Relaxed structures: Ga2Al5Sb7

One point defect at a time was put into Ga2Al5Sb7: Sb vacancy (site 1 of 4); Sb vacancy (site 4 of 4). The perfect cell has 28 atoms. Its lattice was held, and the atoms relaxed.

Ga2Al5Sb7 (I-4m2), relaxed in r2SCAN (VASP):
{"group": "I-4m2", "cell": {"a": 4.367, "c": 43.117}, "sites": [["Al", "2a", 0, 0, 0], ["Al", "4e", 0, 0, 0.1424], ["Al", "4e", 0, 0, 0.2859], ["Ga", "4e", 0, 0, 0.4288], ["Sb", "2c", 0, 0.5, 0.25], ["Sb", "4f", 0, 0.5, 0.1066], ["Sb", "4f", 0, 0.5, 0.5357], ["Sb", "4f", 0, 0.5, 0.6783]]}

Ga2Al5Sb7 (I-4m2), relaxed in PBEsol (VASP):
{"group": "I-4m2", "cell": {"a": 4.357, "c": 42.965}, "sites": [["Al", "2b", 0, 0, 0.5], ["Al", "4e", 0, 0, 0.2141], ["Al", "4e", 0, 0, 0.3577], ["Ga", "4e", 0, 0, 0.0712], ["Sb", "2d", 0, 0.5, 0.75], ["Sb", "4f", 0, 0.5, 0.0358], ["Sb", "4f", 0, 0.5, 0.1782], ["Sb", "4f", 0, 0.5, 0.6065]]}

A neutral Sb vacancy (site 1 of 4) in Ga2Al5Sb7 (I-4m2), 28-atom cell, relaxed in r2SCAN (VASP):
27
Lattice="-4.367 4.367 0 -4.367 -4.367 0 2.1835 2.1835 21.5585" pbc="T T T"
Al -6.551 2.016 0.127
Al -2.187 1.913 0.232
Sb -4.306 -2.546 1.772
Sb -4.434 1.828 1.777
Ga -4.588 -0.398 3.4
Ga -4.157 3.972 3.406
Sb -2.189 0.181 4.554
Al -2.188 2.847 5.213
Al -2.187 -1.449 6.579
Sb -4.607 -1.978 7.417
Sb -4.134 2.388 7.416
Al -4.357 0.182 9.039
Al -0.015 0.183 9.038
Sb -6.553 0.148 10.625
Sb -2.186 0.084 10.643
Al -2.188 2.277 12.203
Al -2.183 -2.095 12.255
Sb -4.357 2.189 13.82
Sb -0.015 2.193 13.811
Al -4.368 -0.023 15.416
Al -4.369 4.356 15.408
Sb -2.18 -0.104 16.996
Sb -2.19 4.27 16.995
Ga -6.53 2.057 18.576
Ga -2.205 2.056 18.57
Sb -0.003 2.013 20.107
Sb -4.366 1.969 20.18

A neutral Sb vacancy (site 1 of 4) in Ga2Al5Sb7 (I-4m2), 28-atom cell, relaxed in PBEsol (VASP):
27
Lattice="-4.3569 4.3569 0 -4.3569 -4.3569 0 2.1785 2.1785 21.4826" pbc="T T T"
Al -6.535 2.022 0.142
Al -2.181 1.912 0.257
Sb -4.293 -2.551 1.794
Sb -4.424 1.817 1.8
Ga -4.578 -0.401 3.41
Ga -4.141 3.959 3.423
Sb -2.183 0.211 4.55
Al -2.179 2.884 5.151
Al -2.182 -1.4 6.609
Sb -4.089 2.361 7.349
Sb -4.631 -1.992 7.352
Al -4.346 0.162 8.976
Al -0.017 0.162 8.972
Sb -6.54 0.148 10.565
Sb -2.181 0.071 10.584
Al -2.185 2.269 12.135
Al -2.178 -2.095 12.205
Sb -4.343 2.178 13.766
Sb -0.021 2.183 13.753
Al -4.358 -0.027 15.363
Al -4.361 4.345 15.352
Sb -2.175 -0.107 16.947
Sb -2.187 4.259 16.943
Ga -6.511 2.052 18.524
Ga -2.205 2.055 18.513
Sb -0.004 2.017 20.044
Sb -4.355 1.967 20.128

A neutral Sb vacancy (site 4 of 4) in Ga2Al5Sb7 (I-4m2), 28-atom cell, relaxed in r2SCAN (VASP):
27
Lattice="-4.367 4.367 0 -4.367 -4.367 0 2.1835 2.1835 21.5585" pbc="T T T"
Al -2.218 -2.178 0.01
Al -2.209 2.187 0.019
Sb -4.37 -2.192 1.61
Sb -4.374 2.2 1.603
Ga -4.305 0.006 3.15
Ga -4.3 4.369 3.205
Sb -2.125 0.004 4.745
Sb -6.426 0.003 4.763
Al -6.383 2.2 6.346
Al -2.016 2.175 6.347
Sb -4.176 -2.418 7.972
Sb -4.178 2.426 7.972
Al -3.654 0.004 8.802
Al -3.694 4.37 10.198
Sb -2.011 0.004 10.824
Al -2.583 -2.36 12.028
Al -2.582 2.369 12.023
Sb -4.729 2.121 13.651
Sb -0.366 2.256 13.653
Al -0.28 0.005 15.193
Al -4.556 0.006 15.304
Sb -2.415 4.373 16.81
Sb -2.368 0.003 16.871
Ga -2.324 -2.196 18.414
Ga -2.325 2.205 18.407
Sb -4.479 2.182 19.989
Sb -0.119 2.194 19.987

A neutral Sb vacancy (site 4 of 4) in Ga2Al5Sb7 (I-4m2), 28-atom cell, relaxed in PBEsol (VASP):
27
Lattice="-4.3569 4.3569 0 -4.3569 -4.3569 0 2.1785 2.1785 21.4826" pbc="T T T"
Al -2.216 -2.173 0.013
Al -2.204 2.181 0.025
Sb -4.363 -2.195 1.62
Sb -4.369 2.197 1.609
Ga -4.303 0.003 3.145
Ga -4.294 4.355 3.219
Sb -2.137 0.003 4.744
Sb -6.412 0.002 4.766
Al -6.391 2.197 6.35
Al -2.034 2.166 6.354
Sb -4.188 -2.443 7.977
Sb -4.192 2.452 7.979
Al -3.613 0.005 8.733
Al -3.657 4.363 10.174
Sb -1.978 0.005 10.777
Al -2.572 2.383 11.949
Al -2.573 -2.371 11.957
Sb -4.716 2.116 13.577
Sb -0.366 2.255 13.579
Al -0.275 0.006 15.116
Al -4.529 0.008 15.238
Sb -2.405 4.365 16.732
Sb -2.35 0.003 16.811
Ga -2.318 -2.197 18.344
Ga -2.32 2.207 18.334
Sb -4.47 2.176 19.914
Sb -0.122 2.19 19.911
